Relaxed structures: Ni3Fe2Co

In Ni3Fe2Co, a fraction x of the Co atoms was replaced by Pt. Every composition used one cell of 12 atoms with 2 of these sites, and the atoms and the lattice relaxed.

Ni3Fe2Co (P1), spin-polarized, relaxed in r2SCAN (VASP):
12
Lattice="4.0328 -1.7789 -0.0664 2.3416 1.782 4.5773 -1.6926 -3.5579 4.641" pbc="T T T"
Fe 3.199 -1.778 2.188
Fe 1.56 -3.558 3.096
Fe 1.561 0.002 3.097
Ni 3.973 0.003 3.804
Ni -0.06 -1.778 3.869
Ni 2.387 -1.777 4.544
Co 4.709 -1.777 5.344
Co 0.676 -3.557 5.409
Ni 3.095 -3.557 6.092
Ni 3.096 0.003 6.094
Fe 1.507 -1.777 6.83
Ni 0.695 -1.776 9.187

Ni3Fe2Co (P1), spin-polarized, relaxed in PBEsol (VASP):
12
Lattice="3.9406 -1.7586 -0.0341 2.3233 1.7575 4.5968 -1.6176 -3.5189 4.633" pbc="T T T"
Fe 3.141 -1.759 2.23
Fe 1.544 -3.518 3.106
Fe 1.544 -0.001 3.105
Ni -0.031 -1.76 3.848
Ni 3.91 -0.001 3.813
Ni 2.342 -1.76 4.579
Co 0.722 -3.519 5.415
Co 4.663 -1.76 5.38
Ni 3.089 -3.519 6.13
Ni 3.089 -0.002 6.129
Fe 1.524 -1.761 6.862
Ni 0.724 -1.761 9.211

Ni6Fe4CoPt (P1), spin-polarized, relaxed in PBEsol (VASP):
12
Lattice="3.9779 -1.7788 -0.0283 2.3544 1.7814 4.6976 -1.6267 -3.5624 4.7264" pbc="T T T"
Fe 3.185 -1.819 2.312
Fe 1.583 -3.55 3.118
Fe 1.539 -0.011 3.223
Ni -0.037 -1.744 3.908
Ni 3.924 -0.037 3.867
Ni 2.387 -1.766 4.679
Pt 0.751 -3.563 5.511
Co 4.719 -1.777 5.494
Ni 3.156 -3.533 6.304
Ni 3.111 -0.017 6.272
Fe 1.573 -1.739 7.041
Ni 0.715 -1.803 9.371

Ni3Fe2Pt (P1), spin-polarized, relaxed in r2SCAN (VASP):
12
Lattice="4.0785 -1.8041 -0.049 2.3897 1.8055 4.8355 -1.6883 -3.6054 4.8816" pbc="T T T"
Ni 0.798 -1.803 1.671
Fe 3.288 -1.803 2.398
Fe 1.583 -3.606 3.264
Fe 1.582 0.002 3.266
Ni -0.09 -1.802 3.999
Ni 3.989 0.002 3.951
Ni 2.393 -1.802 4.764
Pt 4.822 -1.802 5.631
Pt 0.743 -3.605 5.679
Ni 3.188 -3.605 6.505
Fe 1.6 -1.801 7.281
Ni 0.704 -1.8 9.647

Ni3Fe2Pt (P1), spin-polarized, relaxed in PBEsol (VASP):
12
Lattice="4.0122 -1.7902 -0.0217 2.3816 1.7884 4.8206 -1.63 -3.5809 4.8441" pbc="T T T"
Ni 0.794 -1.79 1.673
Fe 3.238 -1.791 2.411
Fe 1.58 -3.581 3.252
Fe 1.579 -0.001 3.251
Ni 3.96 -0.002 3.947
Ni -0.052 -1.791 3.969
Ni 2.387 -1.792 4.755
Pt 0.766 -3.581 5.65
Pt 4.778 -1.792 5.627
Ni 3.176 -3.582 6.494
Fe 1.608 -1.792 7.254
Ni 0.757 -1.793 9.598
